Zr6TiVN2 (Cm)

Zr6TiVN2 was built from Zr3TiN (C2/m) by replacing 50% of the Ti by V in an ordered pattern.

How was it computed?
VASP relaxed the cell in r2SCAN, with PBE PAW potentials (N, Ti_sv, V_sv, Zr_sv), a 520 eV cutoff, Gaussian smearing of 0.1 eV. That geometry also served for BEEF-vdW (VASP). A copy was also relaxed with PBEsol (Quantum ESPRESSO) and the machine-learned potential PET-OMat-S.

Computing times, on virtual CPUs of a shared Intel Xeon server
Method | k-points | One run
r2SCAN (VASP) | 6×6×7 | not given
r2SCAN (GPAW) | 6×6×7 | 28 min on 8 CPUs
PBEsol (Quantum ESPRESSO) | 6×6×7 | not given
BEEF-vdW (VASP) | 6×6×7 | not given
PET-OMat-S | n/a | under 1 s on 1 CPU
PBEsol+DMFT (w2dynamics) | 6×6×6 | not given
One run is the wall time to compute the 10-atom cell from scratch, at fixed geometry with those k-points, plus any analysis of its bands, orbitals and charges, which differs between methods. DMFT's k-points and times are for primitive cells, which can have fewer atoms, and one run covers its bands and all the iterations of its loop.

A machine-learned potential finds that this structure, once disturbed, distorts and gains at least 13 meV per atom. BEEF-vdW is a GGA with nonlocal correlation for dispersion forces, fitted with surface chemistry in mind. The density of states is a broadened average over interpolated bands, and can be 20% or more from the value at the Fermi level itself.

What does the calculation predict?
Method | Formation energy (eV/atom) | Volume per atom (Å³) | Density of states within 0.4 eV of E_F (states/eV per atom)
r2SCAN | −0.745 | 17.99 | 0.91
PBEsol | −0.741 | 17.37 | 0.97
PET-OMat-S | −0.644 | 17.96 | n/a
BEEF-vdW | n/a | n/a | 1.00

It has no band gap in r2SCAN, and the states at the Fermi level are mainly Zr d and V d. Dynamical mean-field theory (PBEsol+DMFT in w2dynamics; U = 4.6 eV and J = 0.57 eV on Ti d; U = 5.8 eV and J = 0.64 eV on V d; a static U of 6 eV on N p) describes the paramagnet at 600 K. Such results depend on U and J, and some true Mott insulators stay metals. The paramagnet is a Fermi liquid. It has a mass enhancement of 1.1 and no large unscreened d moment.

What is known of its stability?
At 0 K, PET-OMat-S finds it unstable against strain.

Where are the atoms?
The crystal is monoclinic (Cm). Its primitive cell in POSCAR format:
Zr6TiVN2
1.0
3.6588 -4.9791 -0.0078
3.6588 4.9791 -0.0078
-3.4568 0 4.9446
N V Ti Zr
2 1 1 6
Direct
0.2591 0.2591 0.7635
0.7395 0.7395 0.2407
0.4396 0.4396 0.166
0.5619 0.5619 0.8205
0.0712 0.0712 0.3095
0.9272 0.9272 0.6928
0.0218 0.474 0.7549
0.9821 0.5235 0.2487
0.5235 0.9821 0.2487
0.474 0.0218 0.7549